Relaxed structures: Sc3Al2N5

Films of Sc3Al2N5 with (100) faces were cut to different thicknesses. Each has the bulk's composition, and bare surfaces. Indices refer to the conventional cell of the ordered crystal (C2/m). On the cubic axes of the simpler crystal in which Al and Sc aren't told apart, (100) is of the type {211}. The in-plane lattice was held at the bulk's, and all atoms relaxed.

The (100) surface of Sc3Al2N5 (C2/m), 4.4 Å film, relaxed in PBEsol (VASP):
10
Lattice="3.0656 0 0 0 7.478 0 0 0 16.5207" pbc="T T F"
Sc 0 0.045 6.652
N 0 3.447 6.743
N 1.533 6.374 7.261
Al 1.533 2.714 7.421
N 0 1.238 8.26
Sc 0 4.977 8.26
Al 1.533 7.24 9.099
N 1.533 3.58 9.26
N 0 6.506 9.778
Sc 0 2.431 9.869

The (100) surface of Sc3Al2N5 (C2/m), 8.8 Å film, relaxed in PBEsol (VASP):
20
Lattice="3.0656 0 0 0 7.478 0 0 0 20.9296" pbc="T T F"
Sc 0 0.116 6.697
N 0 3.136 6.664
N 1.533 6.401 7.269
Al 1.533 2.547 7.547
Sc 0 4.806 7.906
N 0 1.108 8.407
N 1.533 3.713 9.085
Al 1.533 7.435 9.221
N 0 6.321 9.982
Sc 0 2.423 10.148
Sc 1.533 5.03 10.781
N 1.533 1.132 10.948
Al 0 0.017 11.709
N 0 3.739 11.844
N 1.533 6.344 12.523
Sc 1.533 2.646 13.024
Al 0 4.905 13.383
N 0 1.051 13.66
Sc 1.533 7.337 14.232
N 1.533 4.316 14.265

The (100) surface of Sc3Al2N5 (C2/m), 13.2 Å film, relaxed in PBEsol (VASP):
30
Lattice="3.0656 0 0 0 7.478 0 0 0 25.3384" pbc="T T F"
N 0 3.154 6.647
Sc 0 0.095 6.698
N 1.533 6.386 7.276
Al 1.533 2.557 7.508
Sc 0 4.815 7.913
N 0 1.104 8.389
N 1.533 3.712 9.07
Al 1.533 7.429 9.262
N 0 6.334 10.016
Sc 0 2.442 10.055
Sc 1.533 5.046 10.833
N 1.533 1.114 10.937
N 0 3.769 11.809
Al 0 7.449 11.83
Sc 1.533 2.475 12.669
N 1.533 6.214 12.669
N 0 1.182 13.529
Al 0 4.98 13.508
N 1.533 3.837 14.402
Sc 1.533 7.383 14.505
Sc 0 2.509 15.283
N 0 6.095 15.323
Al 1.533 5 16.077
N 1.533 1.239 16.268
N 0 3.847 16.95
Sc 0 0.136 17.426
Al 1.533 2.394 17.831
N 1.533 6.043 18.062
Sc 0 4.856 18.641
N 0 1.797 18.691

The (100) surface of Sc3Al2N5 (C2/m), 17.6 Å film, relaxed in PBEsol (VASP):
40
Lattice="3.0656 0 0 0 7.478 0 0 0 29.7473" pbc="T T F"
N 0 3.154 6.648
Sc 0 0.093 6.696
N 1.533 6.386 7.277
Al 1.533 2.556 7.508
Sc 0 4.813 7.915
N 0 1.103 8.386
N 1.533 3.71 9.071
Al 1.533 7.427 9.253
N 0 6.33 10.012
Sc 0 2.439 10.059
Sc 1.533 5.044 10.835
N 1.533 1.114 10.931
N 0 3.765 11.818
Al 0 7.452 11.804
Sc 1.533 2.497 12.684
N 1.533 6.21 12.656
N 0 1.174 13.512
Al 0 4.968 13.55
N 1.533 3.852 14.426
Sc 1.533 7.397 14.412
Sc 0 2.531 15.335
N 0 6.076 15.322
N 1.533 1.276 16.235
Al 1.533 4.96 16.197
N 0 3.718 17.092
Sc 0 7.431 17.064
Al 1.533 2.475 17.944
N 1.533 6.163 17.929
N 0 1.335 18.817
Sc 0 4.883 18.912
Sc 1.533 0.011 19.689
N 1.533 3.597 19.735
Al 0 2.501 20.494
N 0 6.218 20.676
N 1.533 1.347 21.361
Sc 1.533 5.115 21.833
Al 0 7.372 22.239
N 0 3.542 22.47
Sc 1.533 2.356 23.052
N 1.533 6.774 23.1
